Relaxed structures: Ta2MoCN2

Films of Ta2MoCN2 with (010) faces were cut to different thicknesses. Each has the bulk's composition, and bare surfaces. Indices refer to the conventional cell of the ordered crystal (Amm2). On the hexagonal axes of the simpler crystal in which C and N aren't told apart, (010) is of the type {10-10}. The in-plane lattice was held at the bulk's, and all atoms relaxed.

Ta2MoCN2 (Amm2), relaxed in r2SCAN (VASP):
{"group": "Amm2", "cell": {"a": 2.891, "b": 9.144, "c": 5.17}, "sites": [["C", "2a", 0, 0, 0.6152], ["Mo", "2a", 0, 0, 0.0035], ["N", "4d", 0, 0.1931, 0.1908], ["Ta", "4e", 0.5, 0.1655, 0.4999]]}

The (010) surface of Ta2MoCN2 (Amm2), 4.5 Å film, relaxed in r2SCAN (VASP):
6
Lattice="2.8905 0 0 0 5.1695 0 0 0 16.5145" pbc="T T F"
N 0 1.495 6.481
Ta 1.445 0.206 6.891
Mo 0 2.482 8.257
C 0 4.455 8.257
Ta 1.445 0.206 9.623
N 0 1.495 10.033

The (010) surface of Ta2MoCN2 (Amm2), 4.5 Å film, relaxed in PBEsol (VASP):
6
Lattice="2.8782 0 0 0 5.1358 0 0 0 16.5145" pbc="T T F"
N 0 1.508 6.501
Ta 1.439 0.179 6.894
Mo 0 2.455 8.257
C 0 4.444 8.257
Ta 1.439 0.179 9.62
N 0 1.508 10.014

The (010) surface of Ta2MoCN2 (Amm2), 9.1 Å film, relaxed in r2SCAN (VASP):
12
Lattice="2.8905 0 0 0 5.1695 0 0 0 21.0619" pbc="T T F"
N 0 1.513 6.486
Ta 1.445 0.202 6.884
Mo 0 2.535 8.197
C 0 4.543 8.257
Ta 1.445 5.135 9.782
N 0 1.579 9.989
N 0 4.164 11.073
Ta 1.445 2.551 11.28
C 0 1.959 12.805
Mo 0 5.12 12.865
Ta 1.445 2.787 14.178
N 0 4.098 14.576

The (010) surface of Ta2MoCN2 (Amm2), 9.1 Å film, relaxed in PBEsol (VASP):
12
Lattice="2.8782 0 0 0 5.1358 0 0 0 21.0619" pbc="T T F"
N 0 1.548 6.53
Ta 1.439 0.175 6.884
Mo 0 2.515 8.22
C 0 4.528 8.256
Ta 1.439 5.091 9.787
N 0 1.551 10.001
N 0 4.119 11.061
Ta 1.439 2.523 11.274
C 0 1.96 12.806
Mo 0 5.083 12.842
Ta 1.439 2.743 14.178
N 0 4.115 14.532

The (010) surface of Ta2MoCN2 (Amm2), 13.6 Å film, relaxed in r2SCAN (VASP):
18
Lattice="2.8905 0 0 0 5.1695 0 0 0 25.6093" pbc="T T F"
N 0 1.534 6.476
Ta 1.445 0.213 6.865
Mo 0 2.549 8.187
C 0 4.559 8.237
Ta 1.445 5.143 9.76
N 0 1.589 9.988
N 0 4.157 11.044
Ta 1.445 2.56 11.287
C 0 1.962 12.805
Mo 0 5.126 12.805
Ta 1.445 2.56 14.323
N 0 4.157 14.565
N 0 1.589 15.622
Ta 1.445 5.143 15.849
Mo 0 2.549 17.422
C 0 4.559 17.372
Ta 1.445 0.213 18.745
N 0 1.534 19.133

The (010) surface of Ta2MoCN2 (Amm2), 13.6 Å film, relaxed in PBEsol (VASP):
18
Lattice="2.8782 0 0 0 5.1358 0 0 0 25.6093" pbc="T T F"
N 0 1.567 6.532
Ta 1.439 0.186 6.879
Mo 0 2.529 8.221
C 0 4.544 8.251
Ta 1.439 5.106 9.776
N 0 1.567 10.01
N 0 4.125 11.052
Ta 1.439 2.538 11.29
C 0 1.949 12.805
Mo 0 5.087 12.805
Ta 1.439 2.538 14.32
N 0 4.125 14.558
N 0 1.567 15.599
Ta 1.439 5.106 15.834
Mo 0 2.529 17.389
C 0 4.544 17.359
Ta 1.439 0.186 18.731
N 0 1.567 19.077

The (010) surface of Ta2MoCN2 (Amm2), 18.2 Å film, relaxed in r2SCAN (VASP):
24
Lattice="2.8905 0 0 0 5.1695 0 0 0 30.1567" pbc="T T F"
N 0 1.552 6.474
Ta 1.445 0.225 6.857
Mo 0 2.559 8.18
C 0 4.57 8.225
Ta 1.445 5.148 9.748
N 0 1.593 9.978
N 0 4.164 11.038
Ta 1.445 2.568 11.268
C 0 1.966 12.788
Mo 0 5.129 12.798
Ta 1.445 2.558 14.301
N 0 4.156 14.563
N 0 1.571 15.593
Ta 1.445 5.143 15.856
Mo 0 2.544 17.358
C 0 4.551 17.369
Ta 1.445 5.152 18.888
N 0 1.579 19.119
N 0 4.178 20.178
Ta 1.445 2.563 20.408
C 0 1.985 21.931
Mo 0 5.144 21.976
Ta 1.445 2.81 23.3
N 0 4.137 23.683

The (010) surface of Ta2MoCN2 (Amm2), 18.2 Å film, relaxed in PBEsol (VASP):
24
Lattice="2.8782 0 0 0 5.1358 0 0 0 30.1567" pbc="T T F"
N 0 1.586 6.535
Ta 1.439 0.199 6.878
Mo 0 2.541 8.222
C 0 4.556 8.247
Ta 1.439 5.112 9.774
N 0 1.571 10.009
N 0 4.132 11.054
Ta 1.439 2.545 11.283
C 0 1.952 12.799
Mo 0 5.089 12.808
Ta 1.439 2.541 14.307
N 0 4.127 14.566
N 0 1.56 15.591
Ta 1.439 5.108 15.85
Mo 0 2.521 17.349
C 0 4.52 17.358
Ta 1.439 5.113 18.874
N 0 1.564 19.103
N 0 4.139 20.147
Ta 1.439 2.544 20.383
C 0 1.988 21.909
Mo 0 5.109 21.935
Ta 1.439 2.767 23.279
N 0 4.153 23.622
